Computed properties of B4P3Bi (I-42m)

B4P3Bi was derived from Ga4P3Sb (I-42m; itself made from GaP by substitution) by replacing Sb by Bi, then replacing Ga by B.

Method
Structure relaxed by r2SCAN in the program VASP. Relaxed separately: the hybrid HSE06 (VASP), PBEsol (VASP) and the machine-learned potential PET-OMAD-S.

Computing times, on virtual CPUs of a shared AMD EPYC server
Method | k-points | One run
r2SCAN (VASP) | 6×6×6 | 3.6 min on 1 CPU
PBEsol (VASP) | 6×6×6 | 42 s on 1 CPU
r2SCAN+D4 (VASP) | 6×6×6 | 3.3 min on 1 CPU
HSE06 (VASP) | 3×3×3 | 69 s on 12 CPUs
PET-OMAD-S | n/a | under 1 s on 1 CPU
One run is the wall time to compute the 8-atom cell from scratch, at fixed geometry with those k-points, plus any analysis of its bands, orbitals and charges, which differs between methods. Semilocal runs correct the energies, forces and stresses of HSE06 (VASP) for a coarse k-mesh, and a single run's time leaves them out.

Spin-orbit coupling is left out of the properties listed below, though the crystal holds Bi. The formation energy's elemental references include orthorhombic P. The HSE06 k-mesh is coarse, which can put its gap about 0.05 eV off.

Structure
The crystal is tetragonal, I-42m (No. 121), with a = 4.756 Å, c = 9.467 Å. Its sites are P 4d (0, 1/2, 1/4), 2a (0, 0, 0); B 8i (0.220, 0.220, 0.135); Bi 2b (0, 0, 1/2). Bi has 4 B at 2.28 Å.

Properties
Property | Method and value
Band gap (eV) | r2SCAN gives 0.69, HSE06 gives 1.20, PBEsol gives 0.40
Formation energy (eV/atom) | r2SCAN gives −0.057, HSE06 gives −0.057, PBEsol gives −0.027, PET-OMAD-S gives −0.042
Volume per atom (Å³) | r2SCAN gives 13.38, HSE06 gives 13.23, PBEsol gives 13.24, PET-OMAD-S gives 13.17
Bulk modulus (GPa) | r2SCAN gives 143, PBEsol gives 144, PET-OMAD-S gives 140
Harmonic-mean electron mass (m_e) | r2SCAN gives 0.219, HSE06 gives 0.217, PBEsol gives 0.208
Harmonic-mean hole mass (m_e) | r2SCAN gives 0.26, HSE06 gives 0.27, PBEsol gives 0.27
Shear modulus (GPa) | r2SCAN gives 137, PBEsol gives 128, PET-OMAD-S gives 106

In r2SCAN the gap is indirect; the conduction edge is mainly B p and Bi s.

Stability
At 0 K, PBEsol finds no imaginary vibration at the zone centre.